Relaxed structures: La2C2IBr

Sheets with different numbers of (001) layers were taken from layered La2C2IBr, stacked as in the bulk. Indices refer to the conventional cell of the ordered crystal (Cm). Each sheet stands free in vacuum, and its atoms and in-plane lattice relaxed.

A sheet of La2C2IBr (Cm), 1 layer, relaxed in PBE+D3(BJ) (VASP):
6
Lattice="4.081 0 0 -2.0405 3.735 0 0 0 20.1238" pbc="T T F"
I 2.041 2.193 6.48
La 0 0.965 8.678
C 0 3.155 9.883
C 2.041 0.573 10.532
La 2.041 2.764 11.73
Br 0 1.555 13.645

A sheet of La2C2IBr (Cm), 2 layers, relaxed in PBE+D3(BJ) (VASP):
12
Lattice="4.0799 0 0 -2.04 3.7346 0 0 0 30.4474" pbc="T T F"
I 2.04 2.186 6.462
La 0 0.959 8.66
C 0 3.149 9.864
C 2.04 0.566 10.513
La 2.04 2.758 11.71
Br 0 1.547 13.614
I 2.04 2.921 16.833
La 0 1.693 19.021
C 2.04 0.148 20.225
C 2.04 1.3 20.876
La 2.04 3.492 22.073
Br 0 2.283 23.988
